Magnetic moments of Sr3Ni4Ga4 (I-43m)

The starting structure is that of Sr3Ir4Ga4 (I-43m), with Ir replaced by Ni.

Method
VASP relaxed the atoms and the lattice in PBE, with PBE PAW potentials (Ni_pv, Ga_d, Sr_sv), a 520 eV cutoff, Gaussian smearing of 0.1 eV and 5×5×5 k-points along the computed cell's own vectors. The spins are collinear and spin–orbit coupling is left out, so no moment has an orbital part. An atom's moment is the part within a sphere round it, so the atoms' moments needn't add up to the cell's.

Computing times, on virtual CPUs of a shared Intel Xeon server
Method | k-points | Work | Runs | Total CPU time
PBE (VASP) | 5×5×5 | 1 cell of 11 atoms, relaxed | 5 | 4.1 h
A total includes any relaxation, mostly from another method's geometry, and further runs for band edges, spin states, other properties or references, whose cells and meshes can differ.

The PBE formation energy is against the pure elements, each relaxed by the same method, and has no fitted corrections. In a test on known compounds, such values lay typically 0.05 eV per atom from measured enthalpies, and over 0.18 in one case of ten. It doesn't show whether the crystal is stable against other compounds.

Results
Net spin moment of the 11-atom cell: PBE gives 0.00 μB
Formation energy: PBE gives −0.408 eV/atom
Volume: PBE gives 19.86 Å³ per atom

In PBE the state given has no atom with a moment of 0.1 μB or more, and no gap or one of under 0.1 eV. Its spins started with sizes of 1.5 μB on Ni. The crystal was first relaxed from a start with parallel spins, and two other patterns of signs were then tried at that geometry. Both ended with much the same moments as the first. An order that wasn't tried may lie lower. The relaxation kept the symmetry of the atoms and their starting spins. Any distortions of under 0.02 Å were then averaged out.

Structure
The crystal is cubic, I-43m (No. 217), with a = 7.589 Å. These and the sites are of the conventional cell, and the computed one has 11 atoms.

Element | Site | Position | Spin moment in PBE (μB)
Ni | 8c | 0.1205, 0.1205, 0.8795 | 0.00
Ga | 8c | 0.1954, 0.1954, 0.1954 | 0.00
Sr | 6b | 0, 0, 1/2 | 0.00